Computed properties of GeHfO4 (P-3m1)

This crystal was derived from GeSiO4 (P-6m2; itself made from SiO2 by substitution) by replacing Si by Hf, then rearranging the Hf and Ge atoms into a pattern of space group P3m1.

r2SCAN: meta-GGA DFT (our DFT code), gave the structure
HSE06+D3(BJ): hybrid DFT (our DFT code), at the r2SCAN geometry
PBEsol: plane-wave DFT (our DFT code), relaxed for itself

Computing times, on virtual CPUs of a shared Intel Xeon (Granite Rapids) server
Method | k-points | One run
r2SCAN (our DFT code) | 4×4×1 | 78 s on 2 CPUs
r2SCAN (VASP) | 4×4×1 | not given
PBEsol (our DFT code) | 4×4×1 | 58 s on 2 CPUs
r2SCAN+rVV10 (our DFT code) | 4×4×1 | 46 s on 2 CPUs
HSE06+D3(BJ) (our DFT code) | 3×3×1 | 4.6 min on 4 CPUs
One run is the wall time to compute the 24-atom cell from scratch, at fixed geometry with those k-points, plus any analysis of its bands, orbitals and charges, which differs between methods.

A machine-learned potential finds that this structure, once disturbed, distorts and gains at least 39 meV per atom.

The crystal is trigonal, P-3m1 (No. 164), with a = 5.907 Å, c = 19.877 Å. Its sites are O 6i (0.0179, 0.5089, 0.2731), 3e (0, 1/2, 0), 3f (0, 1/2, 1/2), 2d (2/3, 1/3, 0.1416), 2d (1/3, 2/3, 0.3898); Hf 2d (2/3, 1/3, 0.2392), 2d (2/3, 1/3, 0.0428); Ge 2d (1/3, 2/3, 0.3033), 2d (1/3, 2/3, 0.4761).

Method | Band gap (eV) | Formation energy (eV/atom) | Volume per atom (Å³) | Harmonic-mean electron mass (m_e)
r2SCAN | 3.07 | −2.505 | 25.02 | 0.470
HSE06+D3(BJ) | 4.15 | n/a | n/a | n/a
PBEsol | 2.29 | −2.356 | 25.13 | 0.451

In r2SCAN the gap is direct in this ordered cell; the valence edge is mainly O p; the conduction edge is mainly Ge s and O s.

A sample of this composition has been made, with a cell that fits I41/a (quoted by Shwetha et al., 2014).

At 0 K, PBEsol finds it unstable, with imaginary vibration at the zone centre (down to 130i cm⁻¹). In r2SCAN another ordering, of space group P63mc, lies 84 meV/atom lower.